Crystal record: HfMoWO8 (P3m1)

HfMoWO8 was derived from HfW2O8 (P-3m1) by replacing 50% of the W by Mo in an ordered pattern.

Method
HSE06+D3: hybrid DFT (VASP), gave the structure
r2SCAN+D3(BJ): meta-GGA DFT (our DFT code), relaxed for itself
SevenNet-l3i5+D3(BJ): machine-learned potential, relaxed for itself

Computing times, on virtual CPUs of a shared AMD EPYC server
Method | k-points | One run
HSE06+D3 (VASP) | 2×2×2 | not given
r2SCAN+D3(BJ) (our DFT code) | 5×5×5 | 44 s on 1 CPU
rSCAN (Quantum ESPRESSO) | 5×5×5 | not given
MVS (VASP) | 5×5×5 | not given
PBE0-1/3 (our DFT code) | 3×3×3 | 72 s on 1 CPU
HSE06+BSE (VASP) | 5×5×5 | not given
SevenNet-l3i5+D3(BJ) | n/a | under 1 s on 1 CPU
One run is the wall time to compute the 11-atom cell from scratch, at fixed geometry with those k-points, plus any analysis of its bands, orbitals and charges, which differs between methods. Semilocal runs correct the energies, forces and stresses of HSE06+D3 (VASP) for a coarse k-mesh, and a single run's time leaves them out. The time of a method with +BSE in its name includes its semilocal bands and screening, but not the run whose gap it borrows.

A machine-learned potential finds that this structure, once disturbed, distorts and gains at least 11 meV per atom. Spin-orbit coupling is left out of the properties listed below, though the crystal holds W. HSE06+D3 (VASP): In tests on layered crystals, this functional mostly had a layer's own lattice within 1%, but put the layers 2 to 3% too far apart. The HSE06+D3 k-mesh is coarse, which can put its gap about 0.1 eV off.

Structure
The crystal is trigonal (P3m1). Its primitive cell in POSCAR format:
HfMoWO8
1.0
2.9173 -5.053 0
2.9173 5.053 0
0 0 6.1501
O Hf Mo W
8 1 1 1
Direct
0.3333 0.6667 0.5611
0.6667 0.3333 0.4341
0.1676 0.8324 0.1904
0.834 0.166 0.8105
0.1676 0.3352 0.1904
0.834 0.668 0.8105
0.6648 0.8324 0.1904
0.332 0.166 0.8105
0 0 0.0021
0.3333 0.6667 0.2866
0.6667 0.3333 0.7136

Properties
Property | HSE06+D3 | r2SCAN+D3(BJ) | SevenNet-l3i5+D3(BJ)
Band gap (eV) | 5.00 | 3.93 | n/a
Formation energy (eV/atom) | n/a | −2.608 | n/a
Volume per atom (Å³) | 16.48 | 15.88 | 16.43
Harmonic-mean electron mass (m_e) | n/a | 0.936 | n/a

In HSE06+D3 the valence edge is mainly O p; the conduction edge is mainly Mo d and Hf d. PBE0-1/3 typically makes a semiconductor's gap 1.1 eV too wide. The hybrid PBE0-1/3 in our DFT code disagrees on the band gap, giving 6.57 eV. Local-orbital optB88-vdW in the program SIESTA has no result, as it relaxes the crystal to another structure. Excitons were added by the Bethe-Salpeter equation (HSE06+BSE, in VASP), on PBEsol bands moved rigidly to the gap of HSE06+D3. In tests, such excitons' binding energies lay up to 35% above those of published calculations. The ions are held still. In a polar crystal their screening weakens the real binding, at times severalfold if it is well under 1 eV. The equation's k-mesh and limited bands can put its refractive index 5% off, or 10% near the absorption edge. HSE06's gap is often 1 to 3 eV too narrow in a wide-gap crystal, and about 1 eV in a thin film, which puts the excitons too low by as much, and an index up to 15% too high. In HSE06+BSE, the lowest direct exciton's binding energy is 1.53 eV, the lowest bright exciton's energy is 3.62 eV and the mean refractive index at 589 nm is 2.01. The binding energy counts from the smallest direct gap, and that exciton is dark or weak.

Stability
At 0 K, HSE06+D3 finds no imaginary vibration at the zone centre, though rVV10 in our DFT code finds it unstable against strain.